Relaxed structures: Sc2TiN3

In Sc2TiN3, every Sc atom was replaced by Al, Y or In. Each began in the structure of Sc2TiN3, and the atoms and the lattice relaxed within its symmetry.

Sc2TiN3 (Cmmm), relaxed in r2SCAN-L (VASP):
{"group": "Cmmm", "cell": {"a": 4.412, "b": 13.206, "c": 4.399}, "sites": [["N", "2a", 0, 0, 0], ["N", "2c", 0, 0.5, 0.5], ["N", "4i", 0, 0.3289, 0], ["N", "4j", 0, 0.1672, 0.5], ["Sc", "2b", 0, 0.5, 0], ["Sc", "2d", 0, 0, 0.5], ["Sc", "4j", 0, 0.3328, 0.5], ["Ti", "4i", 0, 0.1677, 0]]}

Sc2TiN3 (Cmmm), relaxed in r2SCAN+SOC (our DFT code):
{"group": "Cmmm", "cell": {"a": 4.409, "b": 13.194, "c": 4.395}, "sites": [["N", "2a", 0, 0, 0], ["N", "2c", 0, 0.5, 0.5], ["N", "4i", 0, 0.3287, 0], ["N", "4j", 0, 0.1672, 0.5], ["Sc", "2b", 0, 0.5, 0], ["Sc", "2d", 0, 0, 0.5], ["Sc", "4j", 0, 0.3327, 0.5], ["Ti", "4i", 0, 0.1678, 0]]}

Sc2TiN3 (Cmmm), relaxed in HSE06 (our DFT code):
{"group": "Cmmm", "cell": {"a": 4.394, "b": 13.142, "c": 4.379}, "sites": [["N", "2a", 0, 0, 0], ["N", "2c", 0, 0.5, 0.5], ["N", "4i", 0, 0.3283, 0], ["N", "4j", 0, 0.1673, 0.5], ["Sc", "2b", 0, 0.5, 0], ["Sc", "2d", 0, 0, 0.5], ["Sc", "4j", 0, 0.3327, 0.5], ["Ti", "4i", 0, 0.1683, 0]]}

Al2TiN3 (Cmmm), relaxed in r2SCAN (our DFT code):
{"group": "Cmmm", "cell": {"a": 4.104, "b": 12.44, "c": 4.125}, "sites": [["Al", "2a", 0, 0, 0], ["Al", "2c", 0, 0.5, 0.5], ["Al", "4j", 0, 0.1637, 0.5], ["N", "2b", 0, 0.5, 0], ["N", "2d", 0, 0, 0.5], ["N", "4i", 0, 0.1581, 0], ["N", "4j", 0, 0.3307, 0.5], ["Ti", "4i", 0, 0.3279, 0]]}

Al2TiN3 (Cmmm), relaxed in PBEsol (our DFT code):
{"group": "Cmmm", "cell": {"a": 4.096, "b": 12.407, "c": 4.122}, "sites": [["Al", "2b", 0, 0.5, 0], ["Al", "2d", 0, 0, 0.5], ["Al", "4j", 0, 0.3356, 0.5], ["N", "2a", 0, 0, 0], ["N", "2c", 0, 0.5, 0.5], ["N", "4i", 0, 0.3411, 0], ["N", "4j", 0, 0.1692, 0.5], ["Ti", "4i", 0, 0.1716, 0]]}

Al2TiN3 (Cmmm), relaxed in r2SCAN-L (VASP):
{"group": "Cmmm", "cell": {"a": 4.105, "b": 12.435, "c": 4.121}, "sites": [["Al", "2a", 0, 0, 0], ["Al", "2c", 0, 0.5, 0.5], ["Al", "4j", 0, 0.1636, 0.5], ["N", "2b", 0, 0.5, 0], ["N", "2d", 0, 0, 0.5], ["N", "4i", 0, 0.1577, 0], ["N", "4j", 0, 0.3307, 0.5], ["Ti", "4i", 0, 0.3279, 0]]}

Al2TiN3 (Cmmm), relaxed in r2SCAN+SOC (our DFT code):
{"group": "Cmmm", "cell": {"a": 4.104, "b": 12.439, "c": 4.126}, "sites": [["Al", "2b", 0, 0.5, 0], ["Al", "2d", 0, 0, 0.5], ["Al", "4j", 0, 0.3363, 0.5], ["N", "2a", 0, 0, 0], ["N", "2c", 0, 0.5, 0.5], ["N", "4i", 0, 0.3419, 0], ["N", "4j", 0, 0.1693, 0.5], ["Ti", "4i", 0, 0.1721, 0]]}

Al2TiN3 (Cmmm), relaxed in HSE06 (our DFT code):
{"group": "Cmmm", "cell": {"a": 4.081, "b": 12.432, "c": 4.109}, "sites": [["Al", "2a", 0, 0, 0], ["Al", "2c", 0, 0.5, 0.5], ["Al", "4j", 0, 0.1633, 0.5], ["N", "2b", 0, 0.5, 0], ["N", "2d", 0, 0, 0.5], ["N", "4i", 0, 0.158, 0], ["N", "4j", 0, 0.3304, 0.5], ["Ti", "4i", 0, 0.3269, 0]]}

Y2TiN3 (Cmmm), unstable to distortion according to a learned potential, relaxed in PBEsol (our DFT code):
{"group": "Cmmm", "cell": {"a": 4.688, "b": 13.953, "c": 4.652}, "sites": [["N", "2a", 0, 0, 0], ["N", "2c", 0, 0.5, 0.5], ["N", "4i", 0, 0.3204, 0], ["N", "4j", 0, 0.1677, 0.5], ["Ti", "4i", 0, 0.1739, 0], ["Y", "2b", 0, 0.5, 0], ["Y", "2d", 0, 0, 0.5], ["Y", "4j", 0, 0.3316, 0.5]]}

Y2TiN3 (Cmmm), unstable to distortion according to a learned potential, relaxed in r2SCAN-L (VASP):
{"group": "Cmmm", "cell": {"a": 4.72, "b": 14.056, "c": 4.688}, "sites": [["N", "2a", 0, 0, 0], ["N", "2c", 0, 0.5, 0.5], ["N", "4i", 0, 0.3208, 0], ["N", "4j", 0, 0.1677, 0.5], ["Ti", "4i", 0, 0.1742, 0], ["Y", "2b", 0, 0.5, 0], ["Y", "2d", 0, 0, 0.5], ["Y", "4j", 0, 0.3315, 0.5]]}

Y2TiN3 (Cmmm), unstable to distortion according to a learned potential, relaxed in r2SCAN+SOC (our DFT code):
{"group": "Cmmm", "cell": {"a": 4.724, "b": 14.079, "c": 4.691}, "sites": [["N", "2a", 0, 0, 0], ["N", "2c", 0, 0.5, 0.5], ["N", "4i", 0, 0.3201, 0], ["N", "4j", 0, 0.1679, 0.5], ["Ti", "4i", 0, 0.1751, 0], ["Y", "2b", 0, 0.5, 0], ["Y", "2d", 0, 0, 0.5], ["Y", "4j", 0, 0.3316, 0.5]]}

Y2TiN3 (Cmmm), unstable to distortion according to a learned potential, relaxed in HSE06 (our DFT code):
{"group": "Cmmm", "cell": {"a": 4.705, "b": 14.027, "c": 4.67}, "sites": [["N", "2a", 0, 0, 0], ["N", "2c", 0, 0.5, 0.5], ["N", "4i", 0, 0.3193, 0], ["N", "4j", 0, 0.1681, 0.5], ["Ti", "4i", 0, 0.1759, 0], ["Y", "2b", 0, 0.5, 0], ["Y", "2d", 0, 0, 0.5], ["Y", "4j", 0, 0.3317, 0.5]]}

In2TiN3 (Cmmm), unstable to distortion according to a learned potential, relaxed in PBEsol (our DFT code):
{"group": "Cmmm", "cell": {"a": 4.454, "b": 13.851, "c": 4.557}, "sites": [["In", "2a", 0, 0, 0], ["In", "2c", 0, 0.5, 0.5], ["In", "4j", 0, 0.1658, 0.5], ["N", "2b", 0, 0.5, 0], ["N", "2d", 0, 0, 0.5], ["N", "4i", 0, 0.1727, 0], ["N", "4j", 0, 0.3313, 0.5], ["Ti", "4i", 0, 0.3203, 0]]}

In2TiN3 (Cmmm), unstable to distortion according to a learned potential, relaxed in r2SCAN-L (VASP):
{"group": "Cmmm", "cell": {"a": 4.49, "b": 13.937, "c": 4.574}, "sites": [["In", "2a", 0, 0, 0], ["In", "2c", 0, 0.5, 0.5], ["In", "4j", 0, 0.1657, 0.5], ["N", "2b", 0, 0.5, 0], ["N", "2d", 0, 0, 0.5], ["N", "4i", 0, 0.1722, 0], ["N", "4j", 0, 0.3313, 0.5], ["Ti", "4i", 0, 0.3203, 0]]}

In2TiN3 (Cmmm), unstable to distortion according to a learned potential, relaxed in r2SCAN+SOC (our DFT code):
{"group": "Cmmm", "cell": {"a": 4.473, "b": 13.893, "c": 4.558}, "sites": [["In", "2a", 0, 0, 0], ["In", "2c", 0, 0.5, 0.5], ["In", "4j", 0, 0.1655, 0.5], ["N", "2b", 0, 0.5, 0], ["N", "2d", 0, 0, 0.5], ["N", "4i", 0, 0.1718, 0], ["N", "4j", 0, 0.3311, 0.5], ["Ti", "4i", 0, 0.3198, 0]]}

In2TiN3 (Cmmm), unstable to distortion according to a learned potential, relaxed in HSE06 (our DFT code):
{"group": "Cmmm", "cell": {"a": 4.45, "b": 13.858, "c": 4.543}, "sites": [["In", "2a", 0, 0, 0], ["In", "2c", 0, 0.5, 0.5], ["In", "4j", 0, 0.1654, 0.5], ["N", "2b", 0, 0.5, 0], ["N", "2d", 0, 0, 0.5], ["N", "4i", 0, 0.1719, 0], ["N", "4j", 0, 0.331, 0.5], ["Ti", "4i", 0, 0.3182, 0]]}

Al2TiN3 (Cmmm), held on the lattice of Sc2TiN3, relaxed in r2SCAN (our DFT code):
{"group": "Cmmm", "cell": {"a": 4.409, "b": 13.195, "c": 4.395}, "sites": [["Al", "2b", 0, 0.5, 0], ["Al", "2d", 0, 0, 0.5], ["Al", "4j", 0, 0.3369, 0.5], ["N", "2a", 0, 0, 0], ["N", "2c", 0, 0.5, 0.5], ["N", "4i", 0, 0.3418, 0], ["N", "4j", 0, 0.1699, 0.5], ["Ti", "4i", 0, 0.1729, 0]]}

Al2TiN3 (Cmmm), held on the lattice of Sc2TiN3, relaxed in PBEsol (our DFT code):
{"group": "Cmmm", "cell": {"a": 4.377, "b": 13.1, "c": 4.363}, "sites": [["Al", "2b", 0, 0.5, 0], ["Al", "2d", 0, 0, 0.5], ["Al", "4j", 0, 0.3357, 0.5], ["N", "2a", 0, 0, 0], ["N", "2c", 0, 0.5, 0.5], ["N", "4i", 0, 0.3407, 0], ["N", "4j", 0, 0.17, 0.5], ["Ti", "4i", 0, 0.1724, 0]]}

Al2TiN3 (Cmmm), held on the lattice of Sc2TiN3, relaxed in r2SCAN-L (VASP):
{"group": "Cmmm", "cell": {"a": 4.412, "b": 13.206, "c": 4.399}, "sites": [["Al", "2b", 0, 0.5, 0], ["Al", "2d", 0, 0, 0.5], ["Al", "4j", 0, 0.3371, 0.5], ["N", "2a", 0, 0, 0], ["N", "2c", 0, 0.5, 0.5], ["N", "4i", 0, 0.3423, 0], ["N", "4j", 0, 0.1698, 0.5], ["Ti", "4i", 0, 0.1726, 0]]}

Al2TiN3 (Cmmm), held on the lattice of Sc2TiN3, relaxed in r2SCAN+SOC (our DFT code):
{"group": "Cmmm", "cell": {"a": 4.409, "b": 13.194, "c": 4.395}, "sites": [["Al", "2b", 0, 0.5, 0], ["Al", "2d", 0, 0, 0.5], ["Al", "4j", 0, 0.3369, 0.5], ["N", "2a", 0, 0, 0], ["N", "2c", 0, 0.5, 0.5], ["N", "4i", 0, 0.3417, 0], ["N", "4j", 0, 0.1699, 0.5], ["Ti", "4i", 0, 0.1729, 0]]}

Al2TiN3 (Cmmm), held on the lattice of Sc2TiN3, relaxed in HSE06 (our DFT code):
{"group": "Cmmm", "cell": {"a": 4.394, "b": 13.141, "c": 4.379}, "sites": [["Al", "2b", 0, 0.5, 0], ["Al", "2d", 0, 0, 0.5], ["Al", "4j", 0, 0.3369, 0.5], ["N", "2a", 0, 0, 0], ["N", "2c", 0, 0.5, 0.5], ["N", "4i", 0, 0.3412, 0], ["N", "4j", 0, 0.1703, 0.5], ["Ti", "4i", 0, 0.1742, 0]]}
